Monoclinic Cu2VSeO3 from first principles

This crystal was derived from Cu2VS4 (P-42m) by replacing 25% of the S by Se in an ordered pattern, then replacing S by O.

How was it computed?
Structure relaxed by r2SCAN+D3(BJ) in the program VASP. Also run on that structure: OFR2 (VASP). Relaxed separately: rev-vdW-DF2 (VASP).

Computing times, on virtual CPUs of a shared Intel Xeon server
Method | k-points | One run
r2SCAN+D3(BJ) (VASP) | 8×8×8 | 4.6 min on 16 CPUs
rev-vdW-DF2 (VASP) | 8×8×8 | 3.3 min on 8 CPUs
OFR2 (VASP) | 8×8×8 | 5.3 min on 8 CPUs
One run is the wall time to compute the 7-atom cell from scratch, at fixed geometry with those k-points, plus any analysis of its bands, orbitals and charges, which differs between methods.

An atom moved by 1.8 Å as the cell relaxed, so its bonds may not be those that it was built with. Optical values are for the mean permittivity over polarisations, from direct transitions, broadened by 0.1 eV or more, and lack excitons, local fields and phonons. They have a k-mesh of their own (12×12×12), which can leave them a few per cent off. The onset of absorption is not the band gap. In tests on known crystals, it was typically 23% too low in PBEsol and 8% too low in r2SCAN. Where d or f shells are partly filled, semilocal DFT can put their empty levels several eV too low, or make an insulator a metal, and the spectrum is then far off. OFR2 is an orbital-free form of r2SCAN, made for metals, which takes the density's Laplacian in place of the kinetic energy density. OFR2 typically makes a semiconductor's gap 1.0 eV too narrow. The spins were started parallel, and another order may lie lower.

Where are the atoms?
The crystal is monoclinic (Cm). Its primitive cell in POSCAR format:
Cu2VSeO3
1.0
4.7117 -0.1753 0.057
-0.1753 4.7117 0.057
0.0476 0.0476 4.53
Se O V Cu
1 3 1 2
Direct
0.3145 0.3145 0.3696
0.191 0.7902 0.912
0.7984 0.7984 0.4028
0.7902 0.191 0.912
0.9966 0.9966 0.1292
0.4886 0.9208 0.6372
0.9208 0.4886 0.6372

What does the calculation predict?
Property | r2SCAN+D3(BJ) | rev-vdW-DF2 | OFR2
Band gap (eV) | 0.13 | 0.00 | 0.00
Formation energy (eV/atom) | −1.254 | −1.222 | n/a
Spin moment per atom (μB) | 0.14 | 0.12 | 0.14
Volume per atom (Å³) | 14.34 | 15.13 | n/a
Onset of strong absorption (10 per μm), in eV | 0.42 | n/a | n/a
Reflectance at 589 nm (%) | 29.2 | 25.1 | n/a
Refractive index at 589 nm | 2.90 | 2.65 | n/a

The r2SCAN+D3(BJ) gap is so narrow that the bands may be crossed or inverted. PBEsol+DMFT in the program w2dynamics has no result, as it moved more charge than its fixed density allows.